Relaxed structures: UFe2P2

The amount of Mn in UFe2P2 was varied, by putting it in place of one Fe atom (4-fold site) in cells of 20 and 10 atoms. In each cell the atoms and the lattice relaxed.

Mn substituting for Fe (4-fold site) in UFe2P2 (P4/nmm), 12.5% Mn, spin-polarized, relaxed in PBEsol:
{"group": "I-42m", "cell": {"a": 5.485, "c": 17.517}, "sites": [["Fe", "2b", 0, 0, 0.5], ["Fe", "4c", 0, 0.5, 0], ["Fe", "8i", 0.2498, 0.2498, 0.3088], ["Mn", "2a", 0, 0, 0], ["P", "4d", 0, 0.5, 0.25], ["P", "4e", 0, 0, 0.25], ["P", "8i", 0.2497, 0.2497, 0.9335], ["U", "8i", 0.249, 0.249, 0.1249]]}

Mn substituting for Fe (4-fold site) in UFe2P2 (P4/nmm), 25% Mn, spin-polarized, relaxed in PBEsol:
10
Lattice="-3.8947 0 0 0 -3.8947 0 0 0 8.7081" pbc="T T T"
P -1.947 -1.947 0
P 0 0 0
Fe 0 -1.947 1.014
U -1.947 0 2.201
P 0 -1.947 3.199
Fe -1.947 -1.947 4.354
Mn 0 0 4.354
P -1.947 0 5.509
U 0 -1.947 6.507
Fe -1.947 0 7.694
